Relaxed structures: Al5P3As2

In Al5P3As2, one Al atom in 15 (site 1 of 5) was replaced by Ti, Ga or Cd. All runs used one cell of 30 atoms, in which the atoms and the lattice relaxed.

Ti substituting for Al (site 1 of 5) in Al5P3As2 (R3m), 1 in 15, spin-polarized, relaxed in r2SCAN (VASP):
30
Lattice="-5.8959 3.404 0 5.8958 3.404 0 -1.9653 -1.1346 -16.1138" pbc="T T T"
As 1.95 1.126 -15.281
As -1.966 1.154 -15.281
As 0.017 4.529 -15.281
Al -1.966 1.144 -12.823
Al 1.958 1.131 -12.823
Al 0.008 4.533 -12.823
P -0.005 -0.003 -12.071
P -1.965 3.41 -12.066
P 1.97 3.401 -12.066
Al -0.002 -0.001 -9.702
Al -1.965 3.406 -9.694
Al 1.967 3.403 -9.694
As -3.933 2.271 -8.838
As 0 2.266 -8.838
As 3.933 2.271 -8.832
Al -3.935 2.272 -6.383
Al 0 2.264 -6.383
Al 3.935 2.272 -6.38
P -1.974 1.14 -5.624
P 1.973 1.139 -5.624
P 0 4.528 -5.624
Al -1.981 1.144 -3.251
Al 1.98 1.143 -3.251
Al 0 4.52 -3.251
P 0 0 -2.565
P -1.966 3.404 -2.452
P 1.965 3.404 -2.452
Ti 0.001 0 -0.13
Al -1.965 3.404 -0.069
Al 1.965 3.404 -0.069

Ti substituting for Al (site 1 of 5) in Al5P3As2 (R3m), 1 in 15, spin-polarized, relaxed in PBEsol (VASP):
30
Lattice="-5.8893 3.4001 0 5.8894 3.4002 0.0001 -1.9633 -1.1335 -16.1099" pbc="T T T"
As -1.963 1.124 -15.281
As 1.972 1.138 -15.282
As -0.008 4.538 -15.281
Al -1.964 1.14 -12.819
Al 1.959 1.131 -12.819
Al 0.005 4.529 -12.818
P -0.004 -0.002 -12.073
P -1.963 3.404 -12.067
P 1.967 3.398 -12.067
Al -0.001 -0.001 -9.703
Al -1.963 3.401 -9.694
Al 1.964 3.4 -9.694
As -3.929 2.268 -8.83
As 0 2.264 -8.83
As 3.929 2.268 -8.827
Al -3.931 2.269 -6.374
Al 0 2.261 -6.374
Al 3.931 2.269 -6.372
P -1.972 1.138 -5.618
P 1.971 1.138 -5.618
P 0 4.524 -5.618
Al -1.981 1.144 -3.246
Al 1.981 1.144 -3.247
Al 0 4.512 -3.246
P 0 0 -2.561
P -1.963 3.4 -2.452
P 1.963 3.4 -2.452
Ti 0.001 0 -0.152
Al -1.963 3.4 -0.074
Al 1.963 3.4 -0.074

Ga substituting for Al (site 1 of 5) in Al5P3As2 (R3m), 1 in 15, relaxed in r2SCAN (VASP):
30
Lattice="-5.8881 3.3994 0 5.8881 3.3995 -0.0001 -1.9626 -1.1331 -16.0315" pbc="T T T"
As -1.963 1.136 -15.241
As 1.959 1.131 -15.24
As 0.002 4.531 -15.241
Al -1.962 1.132 -12.787
Al 1.964 1.134 -12.787
Al -0.001 4.534 -12.787
P 0.001 0 -12.027
P -1.962 3.399 -12.027
P 1.963 3.4 -12.027
Al 0.001 0 -9.656
Al -1.962 3.4 -9.657
Al 1.963 3.4 -9.657
As -3.925 2.266 -8.793
As 0.001 2.267 -8.793
As 3.926 2.267 -8.793
Al -3.925 2.266 -6.34
Al 0 2.267 -6.34
Al 3.926 2.266 -6.341
P -1.962 1.133 -5.579
P 1.962 1.133 -5.579
P 0 4.534 -5.579
Al -1.961 1.132 -3.206
Al 1.962 1.132 -3.206
Al 0 4.534 -3.206
P 0 0 -2.442
P -1.963 3.399 -2.445
P 1.963 3.399 -2.445
Ga -0.002 -0.001 -0.072
Al -1.963 3.399 -0.078
Al 1.962 3.399 -0.078

Ga substituting for Al (site 1 of 5) in Al5P3As2 (R3m), 1 in 15, relaxed in PBEsol (VASP):
30
Lattice="-5.8886 3.3998 0.0001 5.8885 3.3997 -0.0001 -1.9626 -1.1331 -16.0324" pbc="T T T"
As -1.962 1.133 -15.243
As 1.964 1.134 -15.243
As 0 4.533 -15.243
Al -1.963 1.132 -12.788
Al 1.964 1.134 -12.788
Al -0.001 4.534 -12.788
P 0.001 0 -12.031
P -1.963 3.399 -12.031
P 1.962 3.4 -12.031
Al 0 0 -9.66
Al -1.963 3.4 -9.661
Al 1.963 3.4 -9.661
As -3.925 2.266 -8.79
As 0 2.267 -8.791
As 3.925 2.266 -8.791
Al -3.925 2.266 -6.335
Al 0 2.267 -6.335
Al 3.925 2.266 -6.336
P -1.962 1.132 -5.577
P 1.961 1.132 -5.577
P 0 4.534 -5.577
Al -1.96 1.132 -3.204
Al 1.961 1.132 -3.204
Al 0 4.536 -3.204
P 0 0 -2.438
P -1.963 3.4 -2.449
P 1.963 3.4 -2.449
Ga 0.001 0 -0.073
Al -1.963 3.4 -0.082
Al 1.963 3.4 -0.082
